Relaxed structures: RuNi2Ga3

Films of RuNi2Ga3 were cut with (110) or (101) faces. Each has the bulk's composition, and bare surfaces. Indices refer to the conventional cell of the ordered crystal (P4/mmm). On the cubic axes of the simpler crystal in which Ni and Ru aren't told apart, (110) is of the type {110} and (101) is of the type {310}. The in-plane lattice was held at the bulk's, and all atoms relaxed.

RuNi2Ga3 (P4/mmm), relaxed in r2SCAN+rVV10:
{"group": "P4/mmm", "cell": {"a": 2.989, "c": 8.318}, "sites": [["Ga", "1d", 0.5, 0.5, 0.5], ["Ga", "2h", 0.5, 0.5, 0.1729], ["Ni", "2g", 0, 0, 0.342], ["Ru", "1a", 0, 0, 0]]}

The (110) surface of RuNi2Ga3 (P4/mmm), 8.5 Å film, relaxed in r2SCAN:
24
Lattice="8.3418 0 0 0 4.2418 0 0 0 19.347" pbc="T T F"
Ga 1.441 0 6.379
Ga 4.171 0 6.418
Ga 6.901 0 6.379
Ru 0 2.121 6.509
Ni 2.852 2.121 6.623
Ni 5.49 2.121 6.623
Ru 0 0 8.643
Ga 1.414 2.121 8.583
Ga 4.171 2.121 8.611
Ga 6.928 2.121 8.583
Ni 2.84 0 8.692
Ni 5.502 0 8.692
Ga 4.171 0 10.736
Ru 0 2.121 10.704
Ni 2.84 2.121 10.655
Ni 5.502 2.121 10.655
Ga 1.414 0 10.764
Ga 6.928 0 10.764
Ni 2.852 0 12.724
Ni 5.49 0 12.724
Ru 0 0 12.838
Ga 4.171 2.121 12.929
Ga 1.441 2.121 12.968
Ga 6.901 2.121 12.968

The (110) surface of RuNi2Ga3 (P4/mmm), 8.5 Å film, relaxed in PBEsol:
24
Lattice="8.326 0 0 0 4.2305 0 0 0 19.347" pbc="T T F"
Ga 1.436 0 6.376
Ga 4.163 0 6.418
Ga 6.89 0 6.376
Ru 0 2.115 6.531
Ni 2.841 2.115 6.627
Ni 5.485 2.115 6.627
Ru 0 0 8.649
Ga 1.42 2.115 8.592
Ga 4.163 2.115 8.615
Ga 6.906 2.115 8.592
Ni 2.834 0 8.686
Ni 5.492 0 8.686
Ga 4.163 0 10.732
Ru 0 2.115 10.698
Ni 2.834 2.115 10.661
Ni 5.492 2.115 10.661
Ga 1.42 0 10.755
Ga 6.906 0 10.755
Ni 2.841 0 12.72
Ni 5.485 0 12.72
Ru 0 0 12.816
Ga 4.163 2.115 12.929
Ga 1.436 2.115 12.971
Ga 6.89 2.115 12.971

The (110) surface of RuNi2Ga3 (P4/mmm), 8.5 Å film, relaxed in r2SCAN+rVV10:
24
Lattice="8.3177 0 0 0 4.2273 0 0 0 19.347" pbc="T T F"
Ga 1.44 0 6.384
Ga 4.159 0 6.425
Ga 6.878 0 6.384
Ru 0 2.114 6.517
Ni 2.844 2.114 6.634
Ni 5.474 2.114 6.634
Ru 0 0 8.643
Ga 1.412 2.114 8.59
Ga 4.159 2.114 8.619
Ga 6.906 2.114 8.59
Ni 2.831 0 8.688
Ni 5.487 0 8.688
Ga 4.159 0 10.728
Ru 0 2.114 10.704
Ni 2.831 2.114 10.659
Ni 5.487 2.114 10.659
Ga 1.412 0 10.757
Ga 6.906 0 10.757
Ni 2.844 0 12.713
Ni 5.474 0 12.713
Ru 0 0 12.83
Ga 4.159 2.114 12.922
Ga 1.44 2.114 12.963
Ga 6.878 2.114 12.963

The (101) surface of RuNi2Ga3 (P4/mmm), 8.4 Å film, relaxed in r2SCAN:
18
Lattice="8.8647 0 0 0 2.9994 0 0 0 20.5562" pbc="T T F"
Ga 0.713 1.5 6.632
Ni 5.121 0 6.804
Ga 3.351 1.5 7.303
Ru 7.844 0 7.506
Ni 1.703 0 8.434
Ga 5.985 1.5 8.392
Ni 4.123 0 9.354
Ga 8.7 1.5 9.354
Ru 6.836 0 10.278
Ga 2.404 1.5 10.278
Ni 0.684 0 11.202
Ga 4.972 1.5 11.202
Ni 3.104 0 12.122
Ga 7.686 1.5 12.164
Ru 5.828 0 13.05
Ga 1.456 1.5 13.253
Ni 8.551 0 13.752
Ga 4.094 1.5 13.924

The (101) surface of RuNi2Ga3 (P4/mmm), 8.4 Å film, relaxed in PBEsol:
18
Lattice="8.847 0 0 0 2.9914 0 0 0 20.5562" pbc="T T F"
Ga 0.704 1.496 6.636
Ni 5.12 0 6.8
Ga 3.34 1.496 7.29
Ru 7.815 0 7.523
Ni 1.698 0 8.439
Ga 5.959 1.496 8.399
Ni 4.114 0 9.353
Ga 8.69 1.496 9.361
Ru 6.822 0 10.278
Ga 2.399 1.496 10.278
Ni 0.684 0 11.203
Ga 4.954 1.496 11.195
Ni 3.099 0 12.118
Ga 7.686 1.496 12.157
Ru 5.83 0 13.033
Ga 1.458 1.496 13.266
Ni 8.524 0 13.756
Ga 4.094 1.496 13.921

The (101) surface of RuNi2Ga3 (P4/mmm), 8.4 Å film, relaxed in r2SCAN+rVV10:
18
Lattice="8.8385 0 0 0 2.9892 0 0 0 20.5562" pbc="T T F"
Ga 0.713 1.495 6.637
Ni 5.111 0 6.804
Ga 3.341 1.495 7.308
Ru 7.815 0 7.511
Ni 1.695 0 8.442
Ga 5.961 1.495 8.399
Ni 4.11 0 9.354
Ga 8.677 1.495 9.356
Ru 6.816 0 10.278
Ga 2.396 1.495 10.278
Ni 0.683 0 11.202
Ga 4.955 1.495 11.2
Ni 3.098 0 12.114
Ga 7.671 1.495 12.157
Ru 5.816 0 13.045
Ga 1.452 1.495 13.249
Ni 8.52 0 13.752
Ga 4.079 1.495 13.92
